Relaxed structures from a DFT study of Li on Mo's site in MoS2 (P63/mmc)

They can include metastable forms and reference structures, such as a clean host or a free molecule. Learned potentials proposed many of the starting structures, and made any amorphous part.

A periodic cell (LiMo17S36, charge -3), relaxed in r2SCAN+rVV10:
54
Lattice="9.5196 0 0 4.7598 8.2442 0 0 0 12.4361" pbc="T T T"
S 1.65 0.862 1.549
S 4.756 0.917 1.544
S 7.957 6.425 1.535
S 11.099 6.417 1.54
S 7.879 0.886 1.558
S 3.161 3.66 1.561
S 6.369 3.659 1.565
S 9.51 3.756 1.553
S 4.763 6.438 1.569
Mo 3.188 1.806 3.1
Mo 6.312 1.806 3.101
Li 9.528 1.851 3.119
Mo 4.76 4.581 3.103
Mo 7.95 4.643 3.102
Mo 11.089 4.614 3.102
Mo 6.408 7.307 3.1
Mo 9.518 7.326 3.101
Mo 12.647 7.307 3.104
S 3.159 3.658 4.642
S 6.37 3.656 4.637
S 4.765 6.439 4.638
S 1.653 0.862 4.65
S 4.757 0.915 4.659
S 7.876 0.876 4.653
S 9.508 3.753 4.653
S 7.955 6.427 4.667
S 11.099 6.413 4.664
S 3.171 1.832 7.764
S 6.348 1.828 7.764
S 9.519 1.832 7.769
S 4.759 4.581 7.771
S 7.936 4.58 7.766
S 11.103 4.579 7.764
S 6.346 7.329 7.766
S 9.52 7.33 7.768
S 12.689 7.331 7.764
Mo 1.593 0.917 9.325
Mo 4.762 0.924 9.326
Mo 7.934 0.917 9.326
Mo 3.173 3.665 9.327
Mo 6.353 3.664 9.326
Mo 9.523 3.671 9.328
Mo 4.763 6.42 9.327
Mo 7.934 6.414 9.327
Mo 11.113 6.412 9.327
S 3.17 1.828 10.889
S 6.347 1.827 10.889
S 9.52 1.831 10.884
S 4.76 4.579 10.883
S 7.933 4.579 10.886
S 11.106 4.578 10.889
S 6.348 7.332 10.889
S 9.521 7.328 10.886
S 12.69 7.332 10.89

A periodic cell (LiMo17S36, charge -1), relaxed in r2SCAN+rVV10:
54
Lattice="9.5196 0 0 4.7598 8.2442 0 0 0 12.4361" pbc="T T T"
S 1.689 0.842 1.532
S 7.876 0.876 1.535
S 7.976 6.397 1.545
S 11.101 6.406 1.549
S 4.778 0.93 1.586
S 3.185 3.686 1.562
S 6.343 3.685 1.56
S 9.516 3.697 1.56
S 4.778 6.501 1.589
Mo 3.183 1.849 3.105
Li 9.535 1.779 3.108
Mo 6.344 1.861 3.113
Mo 4.761 4.626 3.109
Mo 7.961 4.58 3.111
Mo 11.078 4.585 3.109
Mo 9.535 7.309 3.109
Mo 6.471 7.355 3.111
Mo 12.616 7.364 3.106
S 4.772 0.929 4.632
S 4.776 6.5 4.629
S 1.687 0.84 4.684
S 7.874 0.877 4.683
S 3.185 3.683 4.652
S 6.341 3.686 4.662
S 9.521 3.695 4.658
S 7.978 6.395 4.675
S 11.103 6.407 4.667
S 3.186 1.839 7.771
S 6.359 1.838 7.769
S 9.533 1.839 7.771
S 4.771 4.59 7.773
S 7.947 4.587 7.769
S 11.117 4.588 7.769
S 6.359 7.337 7.771
S 9.532 7.336 7.772
S 12.704 7.339 7.769
Mo 1.605 0.928 9.326
Mo 4.777 0.929 9.326
Mo 7.949 0.928 9.326
Mo 3.188 3.676 9.325
Mo 6.364 3.675 9.325
Mo 9.537 3.676 9.325
Mo 4.775 6.428 9.327
Mo 7.948 6.423 9.326
Mo 11.124 6.424 9.325
S 3.185 1.839 10.883
S 6.36 1.84 10.882
S 9.532 1.84 10.88
S 4.772 4.589 10.878
S 7.946 4.587 10.88
S 11.117 4.588 10.881
S 6.36 7.338 10.882
S 9.532 7.336 10.88
S 12.702 7.34 10.883

A periodic cell (LiMo17S36, charge -1, atomic moments summing to 1.7 μB), relaxed in r2SCAN+rVV10:
54
Lattice="9.5196 0 0 4.7598 8.2442 0 0 0 12.4361" pbc="T T T"
S 1.661 0.86 1.536
S 7.888 0.888 1.539
S 9.507 3.764 1.54
S 7.946 6.422 1.536
S 4.769 0.914 1.556
S 3.152 3.655 1.564
S 6.364 3.659 1.564
S 4.762 6.428 1.562
S 11.104 6.423 1.55
Mo 3.177 1.793 3.101
Mo 6.336 1.807 3.107
Li 9.527 1.843 3.119
Mo 4.754 4.576 3.103
Mo 7.948 4.626 3.105
Mo 11.073 4.61 3.105
Mo 6.391 7.316 3.102
Mo 9.52 7.329 3.103
Mo 12.663 7.328 3.1
S 3.152 3.654 4.642
S 6.362 3.66 4.646
S 4.761 6.43 4.642
S 1.66 0.857 4.669
S 4.764 0.912 4.651
S 7.881 0.886 4.674
S 9.51 3.768 4.672
S 7.947 6.422 4.67
S 11.106 6.425 4.655
S 3.173 1.831 7.769
S 6.346 1.829 7.768
S 9.52 1.831 7.77
S 4.759 4.58 7.772
S 7.933 4.579 7.769
S 11.105 4.58 7.769
S 6.346 7.329 7.771
S 9.519 7.329 7.771
S 12.692 7.33 7.769
Mo 1.591 0.919 9.325
Mo 4.764 0.921 9.325
Mo 7.936 0.92 9.325
Mo 3.176 3.667 9.325
Mo 6.351 3.666 9.324
Mo 9.523 3.669 9.324
Mo 4.763 6.418 9.326
Mo 7.935 6.415 9.325
Mo 11.111 6.416 9.325
S 3.172 1.83 10.882
S 6.347 1.83 10.882
S 9.519 1.832 10.879
S 4.759 4.579 10.878
S 7.933 4.579 10.879
S 11.105 4.58 10.88
S 6.346 7.329 10.881
S 9.52 7.327 10.879
S 12.691 7.33 10.882

A periodic cell (LiMo17S36, charge +1), relaxed in r2SCAN+rVV10:
54
Lattice="9.5196 0 0 4.7598 8.2442 0 0 0 12.4361" pbc="T T T"
S 1.692 0.865 1.517
S 7.933 0.884 1.536
S 9.492 3.771 1.539
S 7.952 6.434 1.532
S 4.808 0.922 1.564
S 3.143 3.649 1.571
S 6.367 3.653 1.577
S 4.782 6.416 1.555
S 11.105 6.409 1.553
Mo 3.181 1.779 3.087
Mo 6.358 1.807 3.149
Li 9.566 1.863 3.097
Mo 4.757 4.573 3.108
Mo 7.944 4.639 3.101
Mo 11.066 4.615 3.13
Mo 6.4 7.306 3.116
Mo 9.535 7.339 3.109
Mo 12.679 7.345 3.066
S 3.144 3.646 4.646
S 4.76 6.429 4.64
S 1.652 0.843 4.675
S 4.755 0.919 4.662
S 7.917 0.93 4.673
S 6.367 3.678 4.662
S 9.532 3.79 4.699
S 7.959 6.423 4.686
S 11.136 6.453 4.656
S 3.187 1.837 7.777
S 6.36 1.833 7.773
S 9.533 1.838 7.775
S 4.771 4.587 7.777
S 7.946 4.586 7.775
S 11.117 4.587 7.774
S 6.357 7.333 7.776
S 9.531 7.334 7.777
S 12.706 7.337 7.775
Mo 1.603 0.927 9.328
Mo 4.778 0.927 9.328
Mo 7.95 0.927 9.327
Mo 3.188 3.674 9.327
Mo 6.364 3.673 9.323
Mo 9.536 3.675 9.326
Mo 4.775 6.425 9.33
Mo 7.946 6.421 9.327
Mo 11.124 6.425 9.327
S 3.184 1.838 10.881
S 6.361 1.839 10.879
S 9.531 1.841 10.879
S 4.771 4.586 10.877
S 7.942 4.587 10.878
S 11.118 4.589 10.877
S 6.358 7.337 10.879
S 9.53 7.334 10.877
S 12.701 7.339 10.881

A periodic cell (LiMo17S36, charge -2, atomic moments summing to 0.8 μB), relaxed in r2SCAN+rVV10:
54
Lattice="9.5196 0 0 4.7598 8.2442 0 0 0 12.4361" pbc="T T T"
S 1.666 0.852 1.54
S 7.875 0.877 1.544
S 7.96 6.407 1.539
S 11.093 6.411 1.54
S 4.764 0.921 1.567
S 3.166 3.669 1.561
S 6.348 3.669 1.558
S 9.51 3.725 1.556
S 4.764 6.469 1.578
Mo 3.18 1.825 3.102
Mo 6.329 1.834 3.105
Li 9.537 1.816 3.116
Mo 4.754 4.601 3.103
Mo 7.944 4.602 3.104
Mo 11.075 4.603 3.104
Mo 6.435 7.328 3.104
Mo 9.522 7.314 3.103
Mo 12.622 7.334 3.103
S 4.763 0.919 4.64
S 3.166 3.668 4.645
S 4.764 6.467 4.63
S 1.67 0.847 4.67
S 7.87 0.873 4.67
S 6.347 3.67 4.651
S 9.512 3.725 4.653
S 7.961 6.406 4.668
S 11.094 6.41 4.667
S 3.172 1.831 7.767
S 6.347 1.83 7.766
S 9.519 1.832 7.768
S 4.759 4.582 7.77
S 7.934 4.58 7.767
S 11.104 4.58 7.766
S 6.345 7.33 7.768
S 9.519 7.329 7.769
S 12.691 7.331 7.765
Mo 1.591 0.919 9.325
Mo 4.764 0.922 9.325
Mo 7.936 0.92 9.325
Mo 3.175 3.667 9.324
Mo 6.351 3.666 9.324
Mo 9.523 3.669 9.324
Mo 4.762 6.419 9.325
Mo 7.934 6.415 9.325
Mo 11.111 6.415 9.325
S 3.171 1.83 10.884
S 6.347 1.83 10.884
S 9.519 1.832 10.881
S 4.759 4.58 10.879
S 7.933 4.579 10.881
S 11.105 4.58 10.882
S 6.346 7.331 10.883
S 9.52 7.328 10.881
S 12.69 7.332 10.884

A periodic cell (LiMo17S36, charge -2, atomic moments summing to 2.5 μB), relaxed in r2SCAN+rVV10:
54
Lattice="9.5196 0 0 4.7598 8.2442 0 0 0 12.4361" pbc="T T T"
S 1.644 0.876 1.532
S 4.768 0.911 1.542
S 7.897 0.895 1.536
S 9.513 3.739 1.53
S 7.946 6.423 1.543
S 11.101 6.427 1.544
S 3.152 3.656 1.568
S 6.361 3.661 1.567
S 4.763 6.431 1.568
Mo 3.195 1.794 3.104
Mo 6.321 1.805 3.104
Li 9.536 1.845 3.114
Mo 4.753 4.577 3.104
Mo 7.948 4.618 3.103
Mo 11.081 4.617 3.104
Mo 6.386 7.321 3.105
Mo 9.522 7.332 3.104
Mo 12.657 7.322 3.104
S 3.153 3.655 4.64
S 6.361 3.662 4.64
S 4.762 6.43 4.642
S 1.647 0.872 4.68
S 4.767 0.91 4.666
S 7.892 0.893 4.677
S 9.514 3.739 4.678
S 7.947 6.42 4.665
S 11.102 6.426 4.664
S 3.172 1.831 7.767
S 6.347 1.829 7.766
S 9.519 1.832 7.767
S 4.759 4.581 7.769
S 7.934 4.579 7.767
S 11.104 4.579 7.766
S 6.344 7.329 7.767
S 9.518 7.329 7.77
S 12.692 7.332 7.765
Mo 1.591 0.919 9.324
Mo 4.764 0.921 9.325
Mo 7.936 0.919 9.324
Mo 3.175 3.667 9.324
Mo 6.351 3.666 9.324
Mo 9.523 3.669 9.325
Mo 4.762 6.418 9.325
Mo 7.934 6.415 9.325
Mo 11.112 6.415 9.323
S 3.171 1.83 10.883
S 6.349 1.83 10.884
S 9.52 1.831 10.882
S 4.76 4.579 10.88
S 7.933 4.578 10.881
S 11.105 4.58 10.881
S 6.345 7.33 10.883
S 9.519 7.327 10.88
S 12.691 7.331 10.883

A periodic cell (LiMo17S36, atomic moments summing to 0.8 μB), relaxed in r2SCAN+rVV10:
54
Lattice="9.5196 0 0 4.7598 8.2442 0 0 0 12.4361" pbc="T T T"
S 1.674 0.861 1.532
S 7.879 0.879 1.526
S 9.514 3.738 1.543
S 7.962 6.42 1.542
S 4.778 0.924 1.573
S 3.18 3.671 1.566
S 6.366 3.666 1.569
S 11.109 6.413 1.558
S 4.779 6.452 1.567
Mo 3.179 1.822 3.107
Mo 6.347 1.825 3.121
Li 9.525 1.815 3.107
Mo 4.769 4.599 3.109
Mo 7.971 4.61 3.111
Mo 11.088 4.591 3.112
Mo 6.42 7.346 3.106
Mo 9.531 7.328 3.109
Mo 12.662 7.349 3.095
S 4.766 0.921 4.649
S 4.773 6.457 4.641
S 1.667 0.858 4.683
S 7.875 0.886 4.691
S 3.179 3.672 4.652
S 6.365 3.674 4.658
S 9.522 3.741 4.677
S 7.962 6.419 4.676
S 11.118 6.423 4.655
S 3.187 1.838 7.773
S 6.359 1.837 7.772
S 9.533 1.839 7.773
S 4.772 4.588 7.775
S 7.947 4.587 7.771
S 11.117 4.587 7.771
S 6.359 7.336 7.773
S 9.531 7.336 7.774
S 12.706 7.337 7.771
Mo 1.605 0.927 9.327
Mo 4.777 0.928 9.327
Mo 7.95 0.928 9.326
Mo 3.189 3.675 9.326
Mo 6.365 3.675 9.324
Mo 9.537 3.676 9.325
Mo 4.776 6.426 9.328
Mo 7.949 6.423 9.326
Mo 11.124 6.424 9.325
S 3.184 1.839 10.882
S 6.36 1.84 10.88
S 9.532 1.84 10.879
S 4.772 4.588 10.877
S 7.946 4.587 10.879
S 11.118 4.589 10.879
S 6.359 7.338 10.881
S 9.532 7.334 10.878
S 12.702 7.338 10.88

A periodic cell (LiMo17S36, atomic moments summing to 2.3 μB), relaxed in r2SCAN+rVV10:
54
Lattice="9.5196 0 0 4.7598 8.2442 0 0 0 12.4361" pbc="T T T"
S 4.775 0.913 1.55
S 9.508 3.787 1.543
S 7.958 6.432 1.537
S 11.11 6.438 1.542
S 1.659 0.847 1.551
S 7.943 0.911 1.589
S 3.15 3.651 1.571
S 6.366 3.666 1.564
S 4.769 6.412 1.562
Mo 3.186 1.793 3.11
Mo 6.338 1.826 3.108
Li 9.598 1.899 3.108
Mo 4.758 4.571 3.108
Mo 7.946 4.641 3.109
Mo 11.077 4.623 3.107
Mo 6.396 7.296 3.107
Mo 9.534 7.339 3.108
Mo 12.682 7.305 3.109
S 7.944 0.907 4.628
S 3.149 3.653 4.646
S 1.661 0.848 4.665
S 4.779 0.912 4.668
S 6.366 3.664 4.653
S 9.506 3.787 4.675
S 4.771 6.411 4.655
S 7.957 6.433 4.679
S 11.108 6.434 4.673
S 3.185 1.837 7.773
S 6.359 1.836 7.773
S 9.531 1.838 7.773
S 4.77 4.585 7.774
S 7.944 4.586 7.773
S 11.117 4.586 7.771
S 6.357 7.333 7.774
S 9.531 7.335 7.774
S 12.704 7.336 7.772
Mo 1.602 0.926 9.327
Mo 4.776 0.927 9.327
Mo 7.95 0.927 9.326
Mo 3.188 3.674 9.326
Mo 6.363 3.674 9.326
Mo 9.535 3.675 9.326
Mo 4.775 6.423 9.327
Mo 7.947 6.422 9.326
Mo 11.123 6.422 9.326
S 3.183 1.837 10.881
S 6.359 1.837 10.881
S 9.531 1.839 10.879
S 4.77 4.585 10.879
S 7.943 4.587 10.879
S 11.116 4.587 10.88
S 6.357 7.334 10.88
S 9.531 7.334 10.879
S 12.703 7.336 10.88

A periodic cell (LiMo37S76, charge +1), relaxed in r2SCAN+rVV10:
114
Lattice="-11.1062 -8.2442 0 1.5866 -13.7404 0 -3.1732 -5.4962 12.4361" pbc="T T T"
S -7.83 -21.111 1.529
S -9.539 -18.225 1.544
S -4.78 -15.601 1.545
S -0.064 -12.879 1.539
S -9.534 -12.807 1.541
S -6.347 -12.832 1.545
S -4.734 -10.086 1.545
S -6.392 -18.347 1.573
S -1.632 -15.604 1.551
S -7.937 -15.538 1.553
S -3.198 -12.842 1.555
S -7.898 -10.102 1.554
S -1.558 -10.099 1.577
S -11.104 -10.045 1.556
S -6.294 -7.349 1.553
S -3.16 -7.338 1.557
S -0.017 -7.285 1.561
S -4.779 -4.595 1.553
S -1.6 -4.566 1.553
Mo -6.316 -20.22 3.102
Li -9.508 -20.146 3.1
Mo -7.978 -17.352 3.124
Mo -4.784 -17.426 3.111
Mo -6.341 -14.655 3.107
Mo -3.205 -14.679 3.107
Mo -9.525 -14.623 3.108
Mo -0.059 -14.65 3.077
Mo -1.61 -11.96 3.138
Mo -11.115 -11.883 3.104
Mo -7.933 -11.927 3.101
Mo -4.773 -11.91 3.105
Mo -9.465 -9.165 3.104
Mo -6.312 -9.178 3.109
Mo -3.153 -9.175 3.115
Mo 0.02 -9.11 3.109
Mo -4.743 -6.418 3.115
Mo -1.597 -6.39 3.116
Mo -3.194 -3.677 3.113
S -11.114 -10.038 4.637
S -7.861 -21.131 4.668
S -6.388 -18.351 4.652
S -3.192 -18.331 4.673
S -9.508 -18.215 4.694
S -4.78 -15.598 4.673
S -1.618 -15.588 4.661
S -11.117 -15.531 4.666
S -7.93 -15.523 4.667
S -0.078 -12.851 4.675
S -9.533 -12.801 4.668
S -6.352 -12.83 4.663
S -3.218 -12.847 4.665
S -7.901 -10.107 4.653
S -4.74 -10.088 4.673
S -1.555 -10.088 4.661
S -6.311 -7.35 4.668
S -3.162 -7.337 4.674
S -1.595 -4.558 4.669
S -11.106 -22.899 7.772
S -9.519 -20.152 7.771
S -6.345 -20.152 7.771
S -11.104 -17.403 7.772
S -7.932 -17.404 7.772
S -4.76 -17.407 7.771
S -1.586 -17.404 7.772
S -12.692 -14.654 7.772
S -9.518 -14.656 7.774
S -6.344 -14.656 7.773
S -3.172 -14.655 7.772
S -11.106 -11.906 7.772
S -7.931 -11.906 7.774
S -4.757 -11.908 7.773
S -1.585 -11.908 7.771
S -9.519 -9.16 7.771
S -6.346 -9.159 7.773
S -3.17 -9.161 7.774
S -4.76 -6.411 7.771
Mo -9.52 -23.816 9.327
Mo -11.106 -21.068 9.326
Mo -7.934 -21.068 9.326
Mo -12.691 -18.321 9.327
Mo -9.519 -18.32 9.326
Mo -6.346 -18.321 9.327
Mo -3.173 -18.321 9.327
Mo -11.106 -15.572 9.326
Mo -7.931 -15.573 9.328
Mo -4.758 -15.574 9.325
Mo -1.586 -15.572 9.327
Mo -12.692 -12.824 9.328
Mo -9.519 -12.823 9.326
Mo -6.344 -12.824 9.326
Mo -3.172 -12.825 9.327
Mo -7.932 -10.075 9.329
Mo -4.759 -10.076 9.327
Mo -6.346 -7.327 9.327
Mo -3.173 -7.327 9.326
S -11.105 -22.899 10.882
S -7.935 -22.899 10.881
S -12.692 -20.153 10.881
S -9.519 -20.151 10.881
S -6.345 -20.152 10.881
S -11.105 -17.403 10.881
S -7.932 -17.404 10.882
S -4.758 -17.405 10.881
S -1.586 -17.403 10.882
S -12.691 -14.654 10.881
S -9.519 -14.655 10.88
S -6.342 -14.656 10.881
S -3.173 -14.656 10.883
S -11.105 -11.907 10.882
S -7.931 -11.907 10.881
S -4.758 -11.908 10.882
S -6.346 -9.157 10.882
S -3.172 -9.157 10.879
S -4.76 -6.41 10.883

A periodic cell (LiMo37S76, charge -3), relaxed in r2SCAN+rVV10:
114
Lattice="-11.1062 -8.2442 0 1.5866 -13.7404 0 -3.1732 -5.4962 12.4361" pbc="T T T"
S -4.79 -15.599 1.549
S -3.21 -12.852 1.55
S -9.526 -12.779 1.547
S -6.345 -12.823 1.545
S -7.882 -10.097 1.547
S -4.719 -10.09 1.548
S -6.292 -7.354 1.547
S -0.001 -7.266 1.548
S -7.838 -21.12 1.567
S -6.393 -18.346 1.571
S -9.524 -18.216 1.566
S -1.633 -15.601 1.552
S -7.937 -15.517 1.552
S -0.08 -12.869 1.569
S -1.541 -10.097 1.569
S -11.11 -10.021 1.569
S -3.143 -7.334 1.552
S -4.78 -4.599 1.552
S -1.592 -4.548 1.552
Mo -6.29 -20.207 3.106
Li -9.513 -20.14 3.12
Mo -4.789 -17.426 3.107
Mo -7.959 -17.335 3.107
Mo -3.213 -14.682 3.107
Mo -0.067 -14.666 3.108
Mo -9.524 -14.598 3.107
Mo -6.349 -14.64 3.107
Mo -1.632 -11.954 3.107
Mo -11.111 -11.869 3.107
Mo -7.916 -11.909 3.107
Mo -4.767 -11.919 3.107
Mo -9.446 -9.175 3.106
Mo -6.297 -9.181 3.107
Mo -3.139 -9.17 3.107
Mo 0.016 -9.082 3.107
Mo -4.731 -6.43 3.107
Mo -1.58 -6.376 3.107
Mo -3.201 -3.675 3.107
S -7.838 -21.12 4.646
S -6.393 -18.347 4.643
S -9.524 -18.217 4.648
S -0.084 -12.871 4.65
S -1.542 -10.097 4.644
S -11.109 -10.021 4.645
S -3.193 -18.34 4.661
S -4.79 -15.599 4.665
S -1.633 -15.602 4.662
S -11.107 -15.511 4.665
S -7.937 -15.518 4.663
S -3.211 -12.852 4.664
S -9.525 -12.779 4.667
S -6.345 -12.823 4.668
S -7.882 -10.097 4.665
S -4.719 -10.09 4.665
S -6.292 -7.354 4.666
S -3.144 -7.334 4.662
S -1.592 -4.548 4.662
S -11.107 -22.9 7.765
S -9.518 -20.152 7.761
S -6.344 -20.152 7.764
S -11.105 -17.402 7.763
S -7.932 -17.403 7.763
S -4.757 -17.405 7.77
S -1.585 -17.404 7.774
S -12.693 -14.654 7.772
S -9.52 -14.655 7.769
S -6.344 -14.657 7.769
S -3.17 -14.656 7.769
S -11.107 -11.907 7.771
S -7.933 -11.908 7.769
S -4.759 -11.908 7.768
S -1.585 -11.908 7.763
S -9.52 -9.159 7.764
S -6.346 -9.158 7.767
S -3.171 -9.158 7.768
S -4.758 -6.41 7.772
Mo -9.521 -23.816 9.326
Mo -11.106 -21.07 9.321
Mo -7.932 -21.069 9.322
Mo -12.691 -18.321 9.324
Mo -9.52 -18.32 9.32
Mo -6.346 -18.32 9.325
Mo -3.173 -18.321 9.331
Mo -11.106 -15.573 9.326
Mo -7.932 -15.573 9.325
Mo -4.757 -15.574 9.326
Mo -1.585 -15.571 9.33
Mo -12.692 -12.824 9.332
Mo -9.52 -12.823 9.327
Mo -6.346 -12.825 9.326
Mo -3.172 -12.825 9.325
Mo -7.934 -10.075 9.324
Mo -4.759 -10.076 9.325
Mo -6.346 -7.327 9.326
Mo -3.173 -7.327 9.328
S -11.106 -22.897 10.886
S -7.933 -22.899 10.882
S -12.691 -20.152 10.882
S -9.519 -20.152 10.877
S -6.346 -20.151 10.883
S -11.105 -17.405 10.88
S -7.933 -17.405 10.88
S -4.759 -17.405 10.888
S -1.586 -17.403 10.891
S -12.691 -14.655 10.889
S -9.519 -14.656 10.884
S -6.344 -14.657 10.883
S -3.171 -14.655 10.887
S -11.105 -11.907 10.889
S -7.932 -11.906 10.883
S -4.758 -11.908 10.882
S -6.346 -9.159 10.882
S -3.172 -9.159 10.883
S -4.76 -6.411 10.89

A periodic cell (LiMo37S76, charge -1, atomic moments summing to 1.7 μB), relaxed in r2SCAN+rVV10:
114
Lattice="-11.1062 -8.2442 0 1.5866 -13.7404 0 -3.1732 -5.4962 12.4361" pbc="T T T"
S -9.524 -18.215 1.55
S -4.785 -15.596 1.546
S -1.63 -15.595 1.55
S -0.08 -12.868 1.548
S -9.529 -12.787 1.545
S -6.346 -12.823 1.547
S -3.209 -12.845 1.549
S -7.887 -10.099 1.549
S -4.725 -10.084 1.546
S -6.296 -7.349 1.548
S -0.006 -7.27 1.55
S -7.84 -21.119 1.55
S -6.391 -18.345 1.569
S -7.935 -15.52 1.551
S -1.546 -10.094 1.569
S -11.109 -10.025 1.569
S -3.151 -7.332 1.55
S -4.779 -4.592 1.55
S -1.594 -4.551 1.551
Mo -6.302 -20.212 3.107
Li -9.521 -20.148 3.119
Mo -4.785 -17.422 3.107
Mo -7.968 -17.34 3.107
Mo -3.21 -14.676 3.107
Mo -0.068 -14.655 3.106
Mo -9.524 -14.607 3.107
Mo -6.344 -14.645 3.106
Mo -1.624 -11.958 3.108
Mo -11.112 -11.873 3.106
Mo -7.924 -11.913 3.106
Mo -4.768 -11.91 3.106
Mo -9.447 -9.165 3.106
Mo -6.303 -9.177 3.106
Mo -3.144 -9.167 3.107
Mo 0.025 -9.088 3.107
Mo -4.737 -6.42 3.107
Mo -1.588 -6.38 3.107
Mo -3.196 -3.671 3.107
S -6.391 -18.346 4.645
S -1.546 -10.094 4.646
S -11.109 -10.026 4.643
S -7.841 -21.119 4.663
S -3.192 -18.332 4.663
S -9.523 -18.212 4.668
S -4.785 -15.595 4.668
S -1.63 -15.595 4.664
S -11.113 -15.514 4.665
S -7.935 -15.52 4.663
S -0.084 -12.869 4.67
S -9.529 -12.786 4.668
S -6.346 -12.823 4.666
S -3.211 -12.846 4.665
S -7.887 -10.099 4.663
S -4.726 -10.084 4.667
S -6.297 -7.35 4.665
S -3.151 -7.332 4.664
S -1.594 -4.551 4.663
S -11.106 -22.901 7.769
S -9.518 -20.152 7.766
S -6.345 -20.152 7.768
S -11.105 -17.403 7.768
S -7.932 -17.403 7.767
S -4.759 -17.405 7.771
S -1.585 -17.403 7.773
S -12.692 -14.654 7.772
S -9.519 -14.655 7.771
S -6.345 -14.656 7.77
S -3.171 -14.656 7.77
S -11.107 -11.907 7.772
S -7.933 -11.907 7.771
S -4.758 -11.908 7.77
S -1.586 -11.907 7.768
S -9.519 -9.16 7.768
S -6.346 -9.159 7.77
S -3.171 -9.159 7.77
S -4.758 -6.41 7.771
Mo -9.52 -23.816 9.327
Mo -11.106 -21.069 9.323
Mo -7.932 -21.069 9.324
Mo -12.692 -18.321 9.326
Mo -9.519 -18.32 9.323
Mo -6.346 -18.321 9.326
Mo -3.173 -18.321 9.329
Mo -11.106 -15.573 9.326
Mo -7.932 -15.573 9.326
Mo -4.758 -15.573 9.325
Mo -1.586 -15.572 9.329
Mo -12.692 -12.824 9.33
Mo -9.52 -12.824 9.327
Mo -6.346 -12.824 9.326
Mo -3.172 -12.825 9.326
Mo -7.933 -10.076 9.326
Mo -4.759 -10.076 9.325
Mo -6.345 -7.328 9.326
Mo -3.173 -7.328 9.326
S -11.105 -22.898 10.884
S -7.933 -22.899 10.882
S -12.691 -20.152 10.881
S -9.519 -20.152 10.879
S -6.345 -20.151 10.881
S -11.105 -17.404 10.88
S -7.932 -17.404 10.88
S -4.759 -17.404 10.884
S -1.586 -17.403 10.886
S -12.691 -14.656 10.885
S -9.519 -14.655 10.882
S -6.344 -14.656 10.882
S -3.172 -14.655 10.884
S -11.105 -11.907 10.885
S -7.932 -11.907 10.882
S -4.759 -11.907 10.881
S -6.346 -9.159 10.882
S -3.172 -9.159 10.882
S -4.759 -6.412 10.885

A periodic cell (LiMo37S76, charge -2, atomic moments summing to 0.8 μB), relaxed in r2SCAN+rVV10:
114
Lattice="-11.1062 -8.2442 0 1.5866 -13.7404 0 -3.1732 -5.4962 12.4361" pbc="T T T"
S -4.793 -15.591 1.547
S -1.645 -15.601 1.546
S -9.531 -12.78 1.549
S -6.348 -12.823 1.547
S -7.875 -10.1 1.544
S -4.723 -10.081 1.548
S -6.385 -18.339 1.564
S -9.529 -18.24 1.567
S -7.942 -15.525 1.554
S -0.093 -12.879 1.554
S -3.21 -12.841 1.553
S -1.553 -10.089 1.564
S -11.11 -10 1.58
S -9.423 -7.387 1.557
S -6.302 -7.344 1.551
S -3.149 -7.325 1.551
S -0.006 -7.272 1.551
S -4.78 -4.592 1.553
S -1.59 -4.544 1.553
Li -9.517 -20.167 3.116
Mo -6.298 -20.183 3.108
Mo -7.964 -17.354 3.107
Mo -4.789 -17.416 3.107
Mo -3.216 -14.678 3.107
Mo -9.529 -14.603 3.108
Mo -6.351 -14.642 3.107
Mo -0.102 -14.65 3.108
Mo -11.111 -11.862 3.108
Mo -7.922 -11.91 3.107
Mo -4.771 -11.911 3.107
Mo -1.634 -11.931 3.107
Mo -9.417 -9.159 3.108
Mo -6.301 -9.176 3.107
Mo -3.143 -9.159 3.107
Mo 0.019 -9.096 3.108
Mo -4.736 -6.422 3.107
Mo -1.585 -6.374 3.108
Mo -3.198 -3.671 3.107
S -9.528 -18.241 4.649
S -11.111 -10 4.635
S -7.835 -21.128 4.661
S -6.384 -18.339 4.651
S -3.194 -18.332 4.661
S -4.793 -15.591 4.667
S -1.646 -15.601 4.669
S -11.112 -15.517 4.665
S -7.942 -15.526 4.66
S -0.097 -12.881 4.664
S -9.531 -12.78 4.666
S -6.348 -12.823 4.667
S -3.21 -12.842 4.661
S -7.874 -10.101 4.67
S -4.722 -10.082 4.666
S -1.553 -10.089 4.651
S -6.302 -7.344 4.663
S -3.149 -7.325 4.664
S -1.59 -4.544 4.662
S -11.107 -22.901 7.768
S -9.519 -20.152 7.764
S -6.344 -20.152 7.767
S -11.105 -17.403 7.766
S -7.932 -17.404 7.765
S -4.758 -17.405 7.771
S -1.585 -17.404 7.774
S -12.692 -14.654 7.772
S -9.519 -14.655 7.769
S -6.344 -14.656 7.77
S -3.171 -14.656 7.771
S -11.107 -11.906 7.771
S -7.933 -11.908 7.77
S -4.758 -11.908 7.77
S -1.586 -11.908 7.767
S -9.519 -9.16 7.766
S -6.345 -9.158 7.769
S -3.171 -9.159 7.77
S -4.758 -6.41 7.772
Mo -9.52 -23.816 9.327
Mo -11.106 -21.069 9.323
Mo -7.932 -21.069 9.322
Mo -12.692 -18.321 9.326
Mo -9.519 -18.321 9.321
Mo -6.346 -18.32 9.325
Mo -3.173 -18.321 9.331
Mo -11.106 -15.573 9.326
Mo -7.932 -15.573 9.325
Mo -4.758 -15.573 9.326
Mo -1.585 -15.572 9.33
Mo -12.692 -12.824 9.331
Mo -9.52 -12.824 9.326
Mo -6.345 -12.825 9.326
Mo -3.172 -12.825 9.327
Mo -7.933 -10.076 9.325
Mo -4.759 -10.076 9.326
Mo -6.346 -7.327 9.326
Mo -3.173 -7.327 9.327
S -11.106 -22.898 10.885
S -7.933 -22.899 10.882
S -12.691 -20.153 10.883
S -9.518 -20.152 10.879
S -6.346 -20.151 10.882
S -11.104 -17.405 10.88
S -7.933 -17.405 10.88
S -4.759 -17.404 10.886
S -1.585 -17.403 10.889
S -12.691 -14.656 10.887
S -9.518 -14.656 10.882
S -6.344 -14.656 10.883
S -3.171 -14.655 10.886
S -11.105 -11.907 10.886
S -7.932 -11.907 10.882
S -4.758 -11.907 10.882
S -6.346 -9.159 10.882
S -3.172 -9.158 10.883
S -4.76 -6.412 10.887
